Relaxed structures: In3GaTeSe3

Sheets with different numbers of (100) layers were taken from layered In3GaTeSe3, stacked as in the bulk. Indices refer to the conventional cell of the ordered crystal (Cm). Each sheet stands free in vacuum, and its atoms and in-plane lattice relaxed.

A sheet of In3GaTeSe3 (Cm), 1 layer, relaxed in PBE+D3(BJ) (GPAW):
8
Lattice="6.9646 0 0 0 4.0226 0 0 0 18.4404" pbc="T T F"
Te 3.501 2.011 6.448
Se 6.819 0 6.818
Ga 5.734 2.011 7.91
In 2.251 0 7.973
In 5.717 2.011 10.551
In 2.268 0 10.735
Se 6.849 0 11.884
Se 3.461 2.011 11.983

A sheet of In3GaTeSe3 (Cm), 2 layers, relaxed in PBE+D3(BJ) (GPAW):
16
Lattice="6.9766 0 0 0 4.0247 0 0 0 26.8164" pbc="T T F"
Te 3.509 2.012 6.451
Se 6.828 0 6.79
Ga 5.756 2.012 7.894
In 2.24 0 7.959
In 5.744 2.012 10.536
In 2.256 0 10.718
Se 6.855 0 11.89
Se 3.475 2.012 11.937
Te 2.252 0 14.878
Se 5.587 2.012 15.183
Ga 4.514 0 16.289
In 0.985 2.012 16.376
In 4.497 0 18.934
In 1.021 2.012 19.133
Se 5.613 2.012 20.281
Se 2.234 0 20.359
